Computed properties of Fe6PbSi (R-3m)

This crystal was built from Fe6SnSi (R-3m; itself made from Fe3Si by substitution) by replacing Sn by Pb.

Method
VASP relaxed the cell in PBEsol, with PBE PAW potentials (Si, Fe, Pb_d), a 450 eV cutoff, Gaussian smearing of 0.1 eV. A copy was also relaxed with LAK (VASP).

Computing times, on virtual CPUs of a shared AMD EPYC server
Method | k-points | One run
PBEsol (VASP) | 11×11×11 | not given
LAK (VASP) | 11×11×11 | not given
PBEsol+DMFT (w2dynamics) | 10×10×10 | 15 min on 8 CPUs
One run is the wall time to compute the 8-atom cell from scratch, at fixed geometry with those k-points, plus any analysis of its bands, orbitals and charges, which differs between methods. DMFT's k-points and times are for primitive cells, which can have fewer atoms, and one run covers its bands and all the iterations of its loop.

The anisotropy is the energy with the spins across an axis, as a mean over such directions, less that with them along it. Here that axis is the crystal's main axis of symmetry. It is the spin-orbit part alone, with no dipolar or shape energy, for a perfectly ordered crystal at 0 K, from the magnetic force theorem on a finer k-mesh than the one listed (in the first method, 18×18×18). In tests on 17 metals, PBEsol gave the measured sign for 16, but came within a factor of two for only 10. The spins were started parallel, and another order may lie lower.

Structure
The crystal is trigonal (R-3m). Its primitive cell in JSON:
{"lattice_angstrom": [[2.0277, 3.5121, 0.0], [-2.0277, 3.5121, 0.0], [0.0, -2.3414, 6.8201]], "species": ["Si", "Fe", "Fe", "Fe", "Fe", "Fe", "Fe", "Pb"], "fractional": [[0.5, 0.5, 0.5], [0.131, 0.131, 0.3929], [0.388, 0.388, 0.164], [0.7545, 0.7545, 0.2636], [0.612, 0.612, 0.836], [0.869, 0.869, 0.6071], [0.2455, 0.2455, 0.7364], [0.0, 0.0, 0.0]]}

Properties
Property | PBEsol | LAK
Formation energy (eV/atom) | 0.036 | n/a
Spin moment per atom (μB) | 1.38 | 2.05
Volume per atom (Å³) | 12.14 | n/a
Magnetocrystalline anisotropy (positive for an easy axis), in meV/atom | 0.010 | n/a

It has no band gap in PBEsol, and the states at the Fermi level are mainly Fe d. The machine-learned potential SevenNet-l3i5 has no result, as it relaxes the crystal to another structure. Dynamical mean-field theory (PBEsol+DMFT in w2dynamics; U = 6.6 eV and J = 0.82 eV on Fe d) describes the paramagnet at 600 K. Such results depend on U and J. The paramagnet is a bad metal, in which d electrons of Fe scatter too strongly to form quasiparticles, so it has no mass enhancement. It has unscreened d moments of up to 2.3 μB.

Stability
In PBEsol it is unstable against its elements.